Cubic RhIn2 from first principles

RhIn2 was derived from AuIn2 (Fm-3m) by replacing Au by Rh.

Method
r2SCAN: meta-GGA DFT (our DFT code), gave the structure
HSE06: hybrid DFT (our DFT code), relaxed for itself

Computing times, on virtual CPUs of a shared AMD EPYC server
Method | k-points | One run
r2SCAN (our DFT code) | 10×10×10 | 18 s on 1 CPU
rSCAN (GPAW) | 10×10×10 | not given
HISS (our DFT code) | 8×8×8 | 49 s on 2 CPUs
HSE06 (our DFT code) | 8×8×8 | 53 s on 2 CPUs
PBEsol+DMFT (w2dynamics) | 16×16×16 | not given
One run is the wall time to compute the 3-atom cell from scratch, at fixed geometry with those k-points, plus any analysis of its bands, orbitals and charges, which differs between methods. DMFT's k-points and times are for primitive cells, which can have fewer atoms, and one run covers its bands and all the iterations of its loop.

The plasma energy is the unscreened one, from the bands' slopes on the Fermi surface, which was sampled on a fine grid of its own, and not on the k-mesh. It is not the plasmon's energy, which is shifted by transitions between bands. Among metals that have been measured, Drude fits to optical data mostly come within 10% of such values for simple and noble metals. They are up to about 40% lower for transition metals and their compounds, and lower still for strongly correlated ones. The resistivity is only the part that phonons cause in a perfect, ordered crystal, by the Boltzmann equation with harmonic phonons and no thermal expansion. In tests, half of 74 compounds measured 1.1 to 2 times r2SCAN's value, or 1.2 to 2.1 times PBEsol's, in part from their defects. A quarter measured more, carbides often several times as much, and a few about a third less than was computed. HSE06 tends to make a metal's bands too wide and its moments too large, so a GGA is often nearer to measurement.

Structure
data_RhIn2
_symmetry_space_group_name_H-M 'Fm-3m'
_symmetry_Int_Tables_number 225
_cell_length_a 6.321
_cell_length_b 6.321
_cell_length_c 6.321
_cell_angle_alpha 90
_cell_angle_beta 90
_cell_angle_gamma 90
loop_
_atom_site_label
_atom_site_fract_x
_atom_site_fract_y
_atom_site_fract_z
In1 0.25 0.25 0.25
Rh1 0 0 0

Stability
At 0 K, r2SCAN finds no imaginary vibration in a supercell of 192 atoms.

Properties
Formation energy (eV/atom): r2SCAN gives −0.402, HSE06 gives −0.448
Volume per atom (Å³): r2SCAN gives 21.04, HSE06 gives 21.02
Resistivity from phonons at 300 K (mean over directions), in μΩ cm: r2SCAN gives 7.87
Drude plasma energy (mean over directions), in eV: r2SCAN gives 7.26

It has no band gap in r2SCAN, and the states at the Fermi level are mainly In p and Rh d. It has none in HISS or HSE06 either. Local-orbital PBEsol in the program SIESTA disagrees on the formation energy, giving −0.260 eV/atom. BEEF-vdW in the program VASP disagrees on the formation energy, giving −0.265 eV/atom. Dynamical mean-field theory (PBEsol+DMFT in w2dynamics; U = 4.5 eV and J = 0.67 eV on Rh d) describes the paramagnet at 600 K. Such results depend on U and J. The paramagnet is a Fermi liquid. It has a mass enhancement of 1.1 and no large unscreened d moment.